Relaxed structures: LaNiBi

One point defect at a time was put into LaNiBi: Bi vacancy; Ni-on-Bi antisite; Ni interstitial. The perfect cell has 24 atoms. Its lattice was held, and the atoms relaxed.

A neutral Bi vacancy in LaNiBi (F-43m), 24-atom cell, spin-polarized, relaxed in r2SCAN:
{"group": "F-43m", "cell": {"a": 13.411}, "sites": [["Bi", "4c", 0.25, 0.25, 0.25], ["Bi", "24f", 0, 0, 0.2486], ["La", "4a", 0, 0, 0], ["La", "4b", 0, 0, 0.5], ["La", "24g", 0.0048, 0.25, 0.75], ["Ni", "16e", 0.1152, 0.1152, 0.6152], ["Ni", "16e", 0.1257, 0.1257, 0.1257]]}

A neutral Bi vacancy in LaNiBi (F-43m), 24-atom cell, spin-polarized, relaxed in PBEsol:
{"group": "F-43m", "cell": {"a": 13.255}, "sites": [["Bi", "4c", 0.25, 0.25, 0.25], ["Bi", "24f", 0, 0, 0.2486], ["La", "4a", 0, 0, 0], ["La", "4b", 0, 0, 0.5], ["La", "24g", 0.0053, 0.25, 0.75], ["Ni", "16e", 0.1155, 0.1155, 0.6155], ["Ni", "16e", 0.1258, 0.1258, 0.1258]]}

A neutral Ni-on-Bi antisite in LaNiBi (F-43m), 24-atom cell, relaxed in r2SCAN:
{"group": "F-43m", "cell": {"a": 13.411}, "sites": [["Bi", "4c", 0.25, 0.25, 0.25], ["Bi", "24f", 0, 0, 0.2483], ["La", "4a", 0, 0, 0], ["La", "4b", 0, 0, 0.5], ["La", "24g", 0.008, 0.25, 0.75], ["Ni", "4d", 0.25, 0.25, 0.75], ["Ni", "16e", 0.1196, 0.1196, 0.6196], ["Ni", "16e", 0.1252, 0.1252, 0.1252]]}

A neutral Ni-on-Bi antisite in LaNiBi (F-43m), 24-atom cell, relaxed in PBEsol:
{"group": "F-43m", "cell": {"a": 13.255}, "sites": [["Bi", "4c", 0.25, 0.25, 0.25], ["Bi", "24f", 0, 0, 0.2483], ["La", "4a", 0, 0, 0], ["La", "4b", 0, 0, 0.5], ["La", "24g", 0.0095, 0.25, 0.75], ["Ni", "4d", 0.25, 0.25, 0.75], ["Ni", "16e", 0.1193, 0.1193, 0.6193], ["Ni", "16e", 0.1255, 0.1255, 0.1255]]}

A neutral Ni interstitial in LaNiBi (F-43m), 24-atom cell, relaxed in r2SCAN:
{"group": "F-43m", "cell": {"a": 13.411}, "sites": [["Bi", "16e", 0.1217, 0.1217, 0.8783], ["Bi", "16e", 0.1229, 0.1229, 0.3771], ["La", "16e", 0.1272, 0.1272, 0.6272], ["La", "16e", 0.1279, 0.1279, 0.1279], ["Ni", "4a", 0, 0, 0], ["Ni", "4c", 0.25, 0.25, 0.25], ["Ni", "4d", 0.25, 0.25, 0.75], ["Ni", "24f", 0, 0, 0.2518]]}

A neutral Ni interstitial in LaNiBi (F-43m), 24-atom cell, relaxed in PBEsol:
{"group": "F-43m", "cell": {"a": 13.255}, "sites": [["Bi", "16e", 0.1221, 0.1221, 0.8779], ["Bi", "16e", 0.123, 0.123, 0.377], ["La", "16e", 0.127, 0.127, 0.627], ["La", "16e", 0.1277, 0.1277, 0.1277], ["Ni", "4a", 0, 0, 0], ["Ni", "4c", 0.25, 0.25, 0.25], ["Ni", "4d", 0.25, 0.25, 0.75], ["Ni", "24f", 0, 0, 0.2513]]}
